NbBi (I41md)

The starting structure is that of TaAs (I4_1md), with As replaced by Bi and Ta replaced by Nb.

How was it computed?
The geometry is from PBE (VASP, 450 eV cutoff) under symmetry constraints. Values from the machine-learned potential PET-MAD-S 1.6 and LAK (VASP) follow a separate relaxation.

Computing times, on virtual CPUs of a shared server
Method | k-points | One run
PBE (VASP) | 7×7×7 | 48 s on 1 CPU
LAK (VASP) | 7×7×7 | 2.3 min on 1 CPU
PET-MAD-S 1.6 | n/a | under 1 s on 1 CPU
One run is the wall time to compute the 4-atom cell from scratch, at fixed geometry with those k-points, plus any analysis of its bands, orbitals and charges, which differs between methods.

Where are the atoms?
{"space_group": "I41md (No. 109)", "abc_angstrom": [3.854, 3.854, 12.531], "angles": [90, 90, 90], "sites": [["Nb", "4a", 0, 0, 0.7478], ["Bi", "4a", 0, 0, 0.1696]]}

What is known of its stability?
At 0 K, PBE finds no imaginary vibration at the zone centre. In PBE it is unstable against its elements.

What does the calculation predict?
Method | Formation energy (eV/atom) | Volume per atom (Å³) | Bulk modulus (GPa) | Highest TO phonon at Γ (cm⁻¹)
PBE | 0.293 | 23.27 | 109 | 200
PET-MAD-S 1.6 | 0.183 | 23.05 | 121 | 224
LAK | 0.396 | 24.38 | 99 | 186

It has no band gap in PBE.